Relaxed structures: Hf3TiC4

In Hf3TiC4, one C atom in 16 (next to 3 Hf and 3 Ti) was replaced by N or P. All runs used one cell of 32 atoms, in which the atoms and the lattice relaxed.

Hf3TiC4 (R-3m), relaxed in PBE (Quantum ESPRESSO):
{"group": "R-3m", "cell": {"a": 3.243, "c": 31.652}, "sites": [["C", "6c", 0, 0, 0.128], ["C", "6c", 0, 0, 0.3761], ["Hf", "3a", 0, 0, 0], ["Hf", "6c", 0, 0, 0.2478], ["Ti", "3b", 0, 0, 0.5]]}

N substituting for C (next to 3 Hf and 3 Ti) in Hf3TiC4 (R-3m), 1 in 16, relaxed in PBE (Quantum ESPRESSO):
{"group": "R3m", "cell": {"a": 6.477, "c": 31.608}, "sites": [["C", "3a", 0, 0, 0.124], ["C", "3a", 0, 0, 0.3715], ["C", "3a", 0, 0, 0.8765], ["C", "9b", 0, 0.5, 0.124], ["C", "9b", 0.0011, 0.5005, 0.3717], ["C", "9b", 0.1668, 0.3336, 0.9614], ["C", "9b", 0.1671, 0.3342, 0.2097], ["Hf", "3a", 0, 0, 0.2522], ["Hf", "3a", 0, 0, 0.4999], ["Hf", "3a", 0, 0, 0.7478], ["Hf", "9b", 0.0001, 0.5001, 0.7479], ["Hf", "9b", 0.0002, 0.5001, 0.2522], ["Hf", "9b", 0.0003, 0.5002, 0.5], ["N", "3a", 0, 0, 0.6268], ["Ti", "3a", 0, 0, 0], ["Ti", "9b", 0.002, 0.501, 0.0002]]}

P substituting for C (next to 3 Hf and 3 Ti) in Hf3TiC4 (R-3m), 1 in 16, relaxed in PBE (Quantum ESPRESSO):
{"group": "R3m", "cell": {"a": 6.545, "c": 31.896}, "sites": [["C", "3a", 0, 0, 0.1253], ["C", "3a", 0, 0, 0.6267], ["C", "3a", 0, 0, 0.8759], ["C", "9b", 0, 0.5, 0.8761], ["C", "9b", 0.0013, 0.5006, 0.3722], ["C", "9b", 0.0034, 0.5017, 0.6271], ["C", "9b", 0.1671, 0.3342, 0.4579], ["Hf", "3a", 0, 0, 0.2525], ["Hf", "3a", 0, 0, 0.5005], ["Hf", "3a", 0, 0, 0.7486], ["Hf", "9b", 0.0013, 0.5007, 0.5009], ["Hf", "9b", 0.0115, 0.5057, 0.7503], ["Hf", "9b", 0.168, 0.336, 0.5847], ["P", "3a", 0, 0, 0.3695], ["Ti", "3a", 0, 0, 0.9993], ["Ti", "9b", 0.1782, 0.3565, 0.3313]]}
